Relaxed structures: La2GaAl2As

Films of La2GaAl2As with (010) faces were cut to different thicknesses. Each has the bulk's composition, and bare surfaces. Indices refer to the conventional cell of the ordered crystal (Imm2). The in-plane lattice was held at the bulk's, and all atoms relaxed.

The (010) surface of La2GaAl2As (Imm2), 4.3 Å film, relaxed in PBEsol:
12
Lattice="14.6958 0 0 0 4.3293 0 0 0 15.1711" pbc="T T F"
Al 4.458 0 6.246
La 2.119 2.165 6.362
La 12.457 0 6.465
As 10.377 2.165 6.749
Al 7.922 2.165 6.987
Ga 6.755 0 7.446
Ga 14.103 2.165 7.726
Al 0.574 0 8.184
As 3.029 0 8.422
La 5.109 2.165 8.707
La 9.467 0 8.809
Al 11.806 2.165 8.925

The (010) surface of La2GaAl2As (Imm2), 6.5 Å film, relaxed in PBEsol:
18
Lattice="14.6958 0 0 0 4.3293 0 0 0 17.3422" pbc="T T F"
Al 4.228 0 6.321
As 10.493 2.165 6.544
La 12.721 0 6.638
La 1.886 2.165 6.615
Al 7.987 2.165 6.991
Ga 6.722 0 7.111
Al 0.581 0 8.671
As 3.025 0 8.671
La 9.441 0 8.671
La 5.297 2.165 8.671
Al 11.722 2.165 8.671
Ga 14.123 2.165 8.671
Ga 6.722 0 10.231
Al 7.987 2.165 10.351
La 12.721 0 10.704
La 1.886 2.165 10.727
As 10.493 2.165 10.798
Al 4.228 0 11.021

The (010) surface of La2GaAl2As (Imm2), 8.7 Å film, relaxed in PBEsol:
24
Lattice="14.6958 0 0 0 4.3293 0 0 0 19.5133" pbc="T T F"
Al 4.26 0 6.249
La 12.664 0 6.713
La 1.911 2.165 6.65
As 10.486 2.165 6.659
Al 7.988 2.165 6.776
Ga 6.744 0 6.915
Ga 14.114 2.165 8.48
As 3.042 0 8.568
La 5.438 2.165 8.624
Al 0.562 0 8.716
La 9.278 0 8.711
Al 11.687 2.165 8.796
Al 4.34 0 10.717
La 1.93 2.165 10.802
Al 7.91 2.165 10.798
La 12.786 0 10.889
As 10.39 2.165 10.945
Ga 6.766 0 11.033
Ga 14.092 2.165 12.599
Al 0.64 0 12.738
La 5.316 2.165 12.8
As 3.139 0 12.855
La 9.259 0 12.863
Al 11.608 2.165 13.265
